Relaxed structures: SnS2

A uniaxial stress strained SnS2 along [1-100]. Positive strain is tensile. The atoms and the rest of the lattice relaxed, so that the only stress is the imposed one.

SnS2 (P-3m1), -0.5% uniaxial strain along [1-100], relaxed in PBE+D3(BJ) (VASP):
{"group": "C2/m", "cell": {"a": 6.32, "b": 3.672, "c": 5.809, "beta": 90.05}, "sites": [["S", "4i", 0.1667, 0.5, 0.2549], ["Sn", "2a", 0, 0, 0]]}

SnS2 (P-3m1), +0.5% uniaxial strain along [1-100], relaxed in PBE+D3(BJ) (VASP):
{"group": "C2/m", "cell": {"a": 6.384, "b": 3.663, "c": 5.789, "beta": 90.04}, "sites": [["S", "4i", 0.1666, 0.5, 0.7451], ["Sn", "2a", 0, 0, 0]]}

SnS2 (P-3m1), +1% uniaxial strain along [1-100], other dimensions held, relaxed in PBE+D3(BJ) (VASP):
{"group": "C2/m", "cell": {"a": 6.415, "b": 3.667, "c": 5.799, "beta": 90.0}, "sites": [["S", "4i", 0.1668, 0.5, 0.7461], ["Sn", "2a", 0, 0, 0]]}
